Relaxed structures: ZrPtSi

Biaxial strain was applied to ZrPtSi in the (001) plane. Positive strain is tensile. Indices refer to the conventional cell of the ordered crystal (F-43m). The atoms and the rest of the lattice relaxed, so that the only stress is the imposed one.

ZrPtSi (F-43m), -0.5% biaxial strain in the (001) plane, relaxed in PBE (GPAW):
{"group": "I-4m2", "cell": {"a": 4.31, "c": 6.161}, "sites": [["Pt", "2d", 0, 0.5, 0.75], ["Si", "2a", 0, 0, 0], ["Zr", "2b", 0, 0, 0.5]]}

ZrPtSi (F-43m), -1% biaxial strain in the (001) plane, relaxed in PBE (GPAW):
{"group": "I-4m2", "cell": {"a": 4.289, "c": 6.196}, "sites": [["Pt", "2d", 0, 0.5, 0.75], ["Si", "2a", 0, 0, 0], ["Zr", "2b", 0, 0, 0.5]]}

ZrPtSi (F-43m), -1.5% biaxial strain in the (001) plane, relaxed in PBE (GPAW):
{"group": "I-4m2", "cell": {"a": 4.267, "c": 6.232}, "sites": [["Pt", "2d", 0, 0.5, 0.75], ["Si", "2a", 0, 0, 0], ["Zr", "2b", 0, 0, 0.5]]}

ZrPtSi (F-43m), -1.5% biaxial strain in the (001) plane, other dimensions held, relaxed in PBE (GPAW):
{"group": "I-4m2", "cell": {"a": 4.267, "c": 6.126}, "sites": [["Pt", "2d", 0, 0.5, 0.75], ["Si", "2a", 0, 0, 0], ["Zr", "2b", 0, 0, 0.5]]}
